Relaxed structures: HgZnS2

Superlattices of HgZnS2 and HgMgS2 were built with (0001) interfaces. Each has n planes of Zn and then n of Mg, and n was varied. Indices refer to the conventional cell of the ordered crystal (P63mc). Each stands free: its atoms and lattice relaxed, so the two kinds of layer share one in-plane lattice. The two pure crystals are given unstrained, in the same structure.

Hg2MgZnS4 (P3m1), 2 + 2 superlattice, relaxed in PBEsol (VASP):
{"group": "P3m1", "cell": {"a": 4.019, "c": 26.441}, "sites": [["Hg", "1a", 0, 0, 0.248], ["Hg", "1a", 0, 0, 0.5026], ["Hg", "1a", 0, 0, 0.7481], ["Hg", "1a", 0, 0, 0.9935], ["Mg", "1b", "1/3", "2/3", 0.1238], ["Mg", "1c", "2/3", "1/3", 0.3783], ["S", "1a", 0, 0, 0.1528], ["S", "1a", 0, 0, 0.4073], ["S", "1a", 0, 0, 0.6526], ["S", "1a", 0, 0, 0.898], ["S", "1b", "1/3", "2/3", 0.0314], ["S", "1b", "1/3", "2/3", 0.5402], ["S", "1c", "2/3", "1/3", 0.286], ["S", "1c", "2/3", "1/3", 0.7857], ["Zn", "1b", "1/3", "2/3", 0.628], ["Zn", "1c", "2/3", "1/3", 0.8735]]}
